Relaxed structures: Pt2CdZn

In Pt2CdZn, every Cd atom was replaced by Ag, La or Tl. Each began in the structure of Pt2CdZn, and the atoms and the lattice relaxed within its symmetry.

Pt2AgZn (P4/mmm), relaxed in PBEsol (GPAW) (doubtful):
{"group": "P4/mmm", "cell": {"a": 2.821, "c": 7.468}, "sites": [["Ag", "1b", 0, 0, 0.5], ["Pt", "2h", 0.5, 0.5, 0.2284], ["Zn", "1a", 0, 0, 0]]}

Pt2LaZn (P4/mmm), unstable to distortion according to a learned potential, relaxed in PBEsol (GPAW):
{"group": "P4/mmm", "cell": {"a": 3.352, "c": 6.634}, "sites": [["La", "1b", 0, 0, 0.5], ["Pt", "2h", 0.5, 0.5, 0.2034], ["Zn", "1a", 0, 0, 0]]}

Pt2TlZn (P4/mmm), held on the lattice of Pt2CdZn, relaxed in PBEsol (GPAW):
{"group": "P4/mmm", "cell": {"a": 2.902, "c": 7.244}, "sites": [["Pt", "2h", 0.5, 0.5, 0.2178], ["Tl", "1b", 0, 0, 0.5], ["Zn", "1a", 0, 0, 0]]}
